Crystal record: Sn5S3Te2 (I4/mmm)

This crystal was built from Pb5S3Te2 (I4/mmm; itself made from Pb5SeTe4 by substitution) by replacing Pb by Sn.

Method
Structure relaxed by LDA in the program VASP. Relaxed separately: the machine-learned potential SevenNet-0 and r2SCAN (VASP).

Computing times, on virtual CPUs of a shared server
Method | k-points | One run
LDA (VASP) | 5×5×5 | 2.3 min on 1 CPU
r2SCAN (VASP) | 5×5×5 | 5.5 min on 1 CPU
HSEsol (VASP) | 3×3×3 | 3.2 min on 2 CPUs
SevenNet-0 | n/a | under 1 s on 1 CPU
One run is the wall time to compute the 10-atom cell from scratch, at fixed geometry with those k-points, plus any analysis of its bands, orbitals and charges, which differs between methods.

A machine-learned potential finds that this structure, once disturbed, distorts and gains at least 31 meV per atom. The formation energy's elemental references include the S8 molecule.

Structure
The crystal is tetragonal (I4/mmm). Its primitive cell in extended XYZ format, in Å:
10
Lattice="-2.9732 0 -2.9732 2.9732 0 -2.9732 -2.9732 -14.7449 0" pbc="T T T"
S 0 0 -2.973
S -2.973 -2.843 -2.973
S 0 -11.902 -2.973
Te 0 -5.926 -2.973
Te -2.973 -8.819 -2.973
Sn 0 -9.129 -2.973
Sn 0 -2.777 -2.973
Sn -2.973 -5.616 -2.973
Sn -2.973 -11.968 -2.973
Sn 0 0 0

Stability
At 0 K, SevenNet-0 finds it unstable, with imaginary vibration at the zone centre (down to 109i cm⁻¹).

Properties
Formation energy (eV/atom): LDA gives −0.370, SevenNet-0 gives −0.347
Volume per atom (Å³): LDA gives 26.07, SevenNet-0 gives 28.09, r2SCAN gives 27.67

It has no band gap in LDA.